Relaxed structures from a DFT study of Zn on Mg's site in MgO (Fm-3m); neutral

They can include metastable forms, forms that only their symmetry keeps from distorting, and reference structures, such as a clean host or a free molecule. Many lattices were held, and may come from another functional.

A supercell with the defect (31 Mg, 32 O and 1 Zn atoms), relaxed in r2SCAN:
64
Lattice="0 8.3859 0 -8.3859 0 0 0 0 8.3859" pbc="T T T"
O -6.261 0 0
Mg -4.193 0 0
O -2.124 0 0
Zn 0 0 0
Mg -6.289 2.097 0
O -4.193 2.098 0
Mg -2.097 2.097 0
O 0 2.125 0
O -6.287 4.193 0
Mg -4.193 4.193 0
O -2.098 4.193 0
Mg 0 4.193 0
Mg -6.289 6.289 0
O -4.193 6.288 0
Mg -2.097 6.289 0
O 0 6.261 0
Mg -6.289 0 2.097
O -4.193 0 2.098
Mg -2.097 0 2.097
O 0 0 2.125
O -6.291 2.095 2.095
Mg -4.193 2.096 2.096
O -2.095 2.095 2.095
Mg 0 2.097 2.097
Mg -6.29 4.193 2.096
O -4.193 4.193 2.097
Mg -2.096 4.193 2.096
O 0 4.193 2.098
O -6.291 6.291 2.095
Mg -4.193 6.29 2.096
O -2.095 6.291 2.095
Mg 0 6.289 2.097
O -6.288 0 4.193
Mg -4.193 0 4.193
O -2.098 0 4.193
Mg 0 0 4.193
Mg -6.29 2.096 4.193
O -4.193 2.097 4.193
Mg -2.096 2.096 4.193
O 0 2.098 4.193
O -6.289 4.193 4.193
Mg -4.193 4.193 4.193
O -2.097 4.193 4.193
Mg 0 4.193 4.193
Mg -6.29 6.29 4.193
O -4.193 6.289 4.193
Mg -2.096 6.29 4.193
O 0 6.287 4.193
Mg -6.289 0 6.289
O -4.193 0 6.288
Mg -2.097 0 6.289
O 0 0 6.261
O -6.291 2.095 6.291
Mg -4.193 2.096 6.29
O -2.095 2.095 6.291
Mg 0 2.097 6.289
Mg -6.29 4.193 6.29
O -4.193 4.193 6.289
Mg -2.096 4.193 6.29
O 0 4.193 6.288
O -6.291 6.291 6.291
Mg -4.193 6.29 6.29
O -2.095 6.291 6.291
Mg 0 6.289 6.289

A supercell with the defect (107 Mg, 108 O and 1 Zn atoms), relaxed in r2SCAN:
216
Lattice="0 12.5789 0 -12.5789 0 0 0 0 12.5789" pbc="T T T"
O -10.452 0 0
Mg -8.374 0 0
O -6.289 0 0
Mg -4.204 0 0
O -2.127 0 0
Zn 0 -0.001 0
Mg -10.483 2.096 0
O -8.384 2.098 0
Mg -6.289 2.099 0
O -4.195 2.098 0
Mg -2.096 2.096 0
O 0 2.126 0
O -10.481 4.195 0
Mg -8.385 4.193 0
O -6.289 4.194 0
Mg -4.193 4.193 0
O -2.098 4.195 0
Mg 0 4.204 0
Mg -10.48 6.289 0
O -8.385 6.289 0
Mg -6.289 6.289 0
O -4.194 6.289 0
Mg -2.099 6.289 0
O 0 6.289 0
O -10.481 8.384 0
Mg -8.385 8.386 0
O -6.289 8.385 0
Mg -4.193 8.386 0
O -2.098 8.384 0
Mg 0 8.374 0
Mg -10.482 10.482 0
O -8.384 10.481 0
Mg -6.289 10.48 0
O -4.195 10.481 0
Mg -2.096 10.482 0
O 0 10.452 0
Mg -10.482 0 2.096
O -8.384 0 2.098
Mg -6.289 0 2.099
O -4.195 0 2.098
Mg -2.096 0 2.096
O 0 0 2.127
O -10.484 2.095 2.095
Mg -8.386 2.096 2.096
O -6.289 2.097 2.097
Mg -4.193 2.096 2.096
O -2.095 2.095 2.095
Mg 0 2.096 2.096
Mg -10.483 4.193 2.096
O -8.386 4.193 2.097
Mg -6.289 4.193 2.097
O -4.193 4.193 2.097
Mg -2.096 4.193 2.096
O 0 4.195 2.098
O -10.482 6.289 2.097
Mg -8.386 6.289 2.097
O -6.289 6.289 2.097
Mg -4.193 6.289 2.097
O -2.097 6.289 2.097
Mg 0 6.289 2.099
Mg -10.483 8.386 2.096
O -8.386 8.386 2.097
Mg -6.289 8.386 2.097
O -4.193 8.386 2.097
Mg -2.096 8.386 2.096
O 0 8.384 2.098
O -10.484 10.484 2.095
Mg -8.386 10.483 2.096
O -6.289 10.482 2.097
Mg -4.193 10.483 2.096
O -2.095 10.484 2.095
Mg 0 10.482 2.096
O -10.481 0 4.195
Mg -8.386 0 4.193
O -6.289 0 4.194
Mg -4.193 0 4.193
O -2.098 0 4.195
Mg 0 0 4.204
Mg -10.483 2.096 4.193
O -8.386 2.097 4.193
Mg -6.289 2.097 4.193
O -4.193 2.097 4.193
Mg -2.096 2.096 4.193
O 0 2.098 4.195
O -10.482 4.193 4.193
Mg -8.386 4.193 4.193
O -6.289 4.193 4.193
Mg -4.193 4.193 4.193
O -2.097 4.193 4.193
Mg 0 4.193 4.193
Mg -10.482 6.289 4.193
O -8.386 6.289 4.193
Mg -6.289 6.289 4.193
O -4.193 6.289 4.193
Mg -2.097 6.289 4.193
O 0 6.289 4.194
O -10.482 8.386 4.193
Mg -8.386 8.386 4.193
O -6.289 8.386 4.193
Mg -4.193 8.386 4.193
O -2.097 8.386 4.193
Mg 0 8.386 4.193
Mg -10.483 10.483 4.193
O -8.386 10.482 4.193
Mg -6.289 10.482 4.193
O -4.193 10.482 4.193
Mg -2.096 10.483 4.193
O 0 10.481 4.195
Mg -10.48 0 6.289
O -8.385 0 6.289
Mg -6.289 0 6.289
O -4.194 0 6.289
Mg -2.099 0 6.289
O 0 0 6.289
O -10.482 2.097 6.289
Mg -8.386 2.097 6.289
O -6.289 2.097 6.289
Mg -4.193 2.097 6.289
O -2.097 2.097 6.289
Mg 0 2.099 6.289
Mg -10.482 4.193 6.289
O -8.386 4.193 6.289
Mg -6.289 4.193 6.289
O -4.193 4.193 6.289
Mg -2.097 4.193 6.289
O 0 4.194 6.289
O -10.482 6.289 6.289
Mg -8.386 6.289 6.289
O -6.289 6.289 6.289
Mg -4.193 6.289 6.289
O -2.097 6.289 6.289
Mg 0 6.289 6.289
Mg -10.482 8.386 6.289
O -8.386 8.386 6.289
Mg -6.289 8.386 6.289
O -4.193 8.386 6.289
Mg -2.097 8.386 6.289
O 0 8.385 6.289
O -10.482 10.482 6.289
Mg -8.386 10.482 6.289
O -6.289 10.482 6.289
Mg -4.193 10.482 6.289
O -2.097 10.482 6.289
Mg 0 10.48 6.289
O -10.481 0 8.384
Mg -8.385 0 8.386
O -6.289 0 8.385
Mg -4.193 0 8.386
O -2.098 0 8.384
Mg 0 0 8.375
Mg -10.483 2.096 8.386
O -8.386 2.097 8.386
Mg -6.289 2.097 8.386
O -4.193 2.097 8.386
Mg -2.096 2.096 8.386
O 0 2.098 8.384
O -10.482 4.193 8.386
Mg -8.386 4.193 8.386
O -6.289 4.193 8.386
Mg -4.193 4.193 8.386
O -2.097 4.193 8.386
Mg 0 4.193 8.386
Mg -10.482 6.289 8.386
O -8.386 6.289 8.386
Mg -6.289 6.289 8.386
O -4.193 6.289 8.386
Mg -2.097 6.289 8.386
O 0 6.289 8.385
O -10.482 8.386 8.386
Mg -8.386 8.386 8.386
O -6.289 8.386 8.386
Mg -4.193 8.386 8.386
O -2.097 8.386 8.386
Mg 0 8.386 8.386
Mg -10.483 10.483 8.386
O -8.386 10.482 8.386
Mg -6.289 10.482 8.386
O -4.193 10.482 8.386
Mg -2.096 10.483 8.386
O 0 10.481 8.384
Mg -10.482 0 10.483
O -8.384 0 10.481
Mg -6.289 0 10.48
O -4.195 0 10.481
Mg -2.096 0 10.482
O 0 0 10.452
O -10.484 2.095 10.484
Mg -8.386 2.096 10.483
O -6.289 2.097 10.482
Mg -4.193 2.096 10.483
O -2.095 2.095 10.484
Mg 0 2.096 10.483
Mg -10.483 4.193 10.483
O -8.386 4.193 10.482
Mg -6.289 4.193 10.482
O -4.193 4.193 10.482
Mg -2.096 4.193 10.483
O 0 4.195 10.481
O -10.482 6.289 10.482
Mg -8.386 6.289 10.482
O -6.289 6.289 10.482
Mg -4.193 6.289 10.482
O -2.097 6.289 10.482
Mg 0 6.289 10.48
Mg -10.482 8.386 10.483
O -8.386 8.386 10.482
Mg -6.289 8.386 10.482
O -4.193 8.386 10.482
Mg -2.096 8.386 10.483
O 0 8.384 10.481
O -10.484 10.484 10.484
Mg -8.386 10.483 10.483
O -6.289 10.482 10.482
Mg -4.193 10.483 10.483
O -2.095 10.484 10.484
Mg 0 10.482 10.482

A supercell with the defect (31 Mg, 32 O and 1 Zn atoms), relaxed in HSE06 with r2SCAN's correction to the forces for the k-mesh:
64
Lattice="0 8.3936 0 -8.3936 0 0 0 0 8.3936" pbc="T T T"
O -6.268 0 0
Mg -4.197 0 0
O -2.125 0 0
Zn 0 0 0
Mg -6.295 2.099 0
O -4.197 2.1 0
Mg -2.099 2.099 0
O 0 2.125 0
O -6.293 4.197 0
Mg -4.197 4.197 0
O -2.1 4.197 0
Mg 0 4.197 0
Mg -6.295 6.295 0
O -4.197 6.293 0
Mg -2.099 6.295 0
O 0 6.268 0
Mg -6.294 0 2.099
O -4.197 0 2.1
Mg -2.099 0 2.099
O 0 0 2.125
O -6.297 2.097 2.097
Mg -4.197 2.098 2.098
O -2.097 2.097 2.097
Mg 0 2.099 2.099
Mg -6.295 4.197 2.098
O -4.197 4.197 2.099
Mg -2.098 4.197 2.098
O 0 4.197 2.1
O -6.297 6.297 2.097
Mg -4.197 6.295 2.098
O -2.097 6.297 2.097
Mg 0 6.294 2.099
O -6.293 0 4.197
Mg -4.197 0 4.197
O -2.1 0 4.197
Mg 0 0 4.197
Mg -6.295 2.098 4.197
O -4.197 2.099 4.197
Mg -2.098 2.098 4.197
O 0 2.1 4.197
O -6.294 4.197 4.197
Mg -4.197 4.197 4.197
O -2.099 4.197 4.197
Mg 0 4.197 4.197
Mg -6.295 6.295 4.197
O -4.197 6.294 4.197
Mg -2.098 6.295 4.197
O 0 6.293 4.197
Mg -6.295 0 6.295
O -4.197 0 6.293
Mg -2.099 0 6.295
O 0 0 6.268
O -6.297 2.097 6.297
Mg -4.197 2.098 6.296
O -2.097 2.097 6.297
Mg 0 2.099 6.295
Mg -6.295 4.197 6.296
O -4.197 4.197 6.295
Mg -2.098 4.197 6.296
O 0 4.197 6.293
O -6.297 6.297 6.297
Mg -4.197 6.295 6.296
O -2.097 6.297 6.297
Mg 0 6.295 6.295

A supercell with the defect (31 Mg, 32 O and 1 Zn atoms), relaxed in PBEsol with r2SCAN's correction to the forces for the k-mesh:
64
Lattice="0 8.4158 0 -8.4158 0 0 0 0 8.4158" pbc="T T T"
O -6.286 0 0
Mg -4.208 0 0
O -2.129 0 0
Zn 0 0 0
Mg -6.313 2.103 0
O -4.208 2.105 0
Mg -2.103 2.103 0
O 0 2.13 0
O -6.311 4.208 0
Mg -4.208 4.208 0
O -2.105 4.208 0
Mg 0 4.208 0
Mg -6.313 6.313 0
O -4.208 6.311 0
Mg -2.103 6.313 0
O 0 6.286 0
Mg -6.313 0 2.103
O -4.208 0 2.105
Mg -2.103 0 2.103
O 0 0 2.129
O -6.314 2.102 2.102
Mg -4.208 2.103 2.103
O -2.102 2.102 2.102
Mg 0 2.103 2.103
Mg -6.312 4.208 2.103
O -4.208 4.208 2.104
Mg -2.103 4.208 2.103
O 0 4.208 2.105
O -6.314 6.314 2.102
Mg -4.208 6.312 2.103
O -2.102 6.313 2.102
Mg 0 6.313 2.103
O -6.311 0 4.208
Mg -4.208 0 4.208
O -2.105 0 4.208
Mg 0 0 4.208
Mg -6.312 2.103 4.208
O -4.208 2.104 4.208
Mg -2.103 2.103 4.208
O 0 2.105 4.208
O -6.311 4.208 4.208
Mg -4.208 4.208 4.208
O -2.104 4.208 4.208
Mg 0 4.208 4.208
Mg -6.312 6.312 4.208
O -4.208 6.311 4.208
Mg -2.103 6.312 4.208
O 0 6.311 4.208
Mg -6.313 0 6.313
O -4.208 0 6.311
Mg -2.103 0 6.313
O 0 0 6.286
O -6.313 2.102 6.314
Mg -4.208 2.103 6.312
O -2.102 2.102 6.314
Mg 0 2.103 6.313
Mg -6.312 4.208 6.312
O -4.208 4.208 6.311
Mg -2.103 4.208 6.312
O 0 4.208 6.311
O -6.314 6.314 6.314
Mg -4.208 6.312 6.312
O -2.102 6.314 6.314
Mg 0 6.313 6.313
